Hexagonal LaFe3Ge2 from first principles

The starting structure is a calculated one from the Open Quantum Materials Database.

Structure relaxed by r2SCAN in the program VASP. Also run on that structure: LDA (VASP). Relaxed separately: PBEsol (GPAW) and vdW-DF2 (VASP).

Computing times, on virtual CPUs of a shared Intel Xeon server
Method | k-points | One run
r2SCAN (VASP) | 9×9×2 | not given
r2SCAN (GPAW) | 9×9×2 | 8.3 min on 8 CPUs
PBEsol (GPAW) | 9×9×2 | 3.4 min on 8 CPUs
LDA (VASP) | 9×9×2 | not given
vdW-DF2 (VASP) | 9×9×2 | not given
One run is the wall time to compute the 12-atom cell from scratch, at fixed geometry with those k-points, plus any analysis of its bands, orbitals and charges, which differs between methods.

r2SCAN tends to overstate a metal's moments. vdW-DF2 is the second nonlocal van der Waals functional, made for molecules. The density of states is a broadened average over interpolated bands, and can be 20% or more from the value at the Fermi level itself. The spins were started parallel. A review of the runs doubts the spin moment per atom from LDA (VASP), as the result may owe much to the strain of another method's geometry.

Hexagonal, P63/mmc (No. 194), with a = 4.062 Å, c = 14.480 Å
Fe 2a (0, 0, 0), 4f (1/3, 2/3, 0.0638)
Ge 4f (2/3, 1/3, 0.1069)
La 2b (0, 0, 1/4)

Property | r2SCAN | PBEsol | LDA | vdW-DF2
Formation energy (eV/atom) | −0.390 | −0.428 | n/a | −0.282
Spin moment per atom (μB) | 1.16 | 0.73 | 0.82 | 0.91
Volume per atom (Å³) | 17.25 | 16.18 | n/a | 18.23
Density of states within 0.4 eV of E_F (states/eV per atom) | 0.63 | 0.84 | 0.95 | 0.88

It has no band gap in r2SCAN, and the states at the Fermi level are mainly Fe d.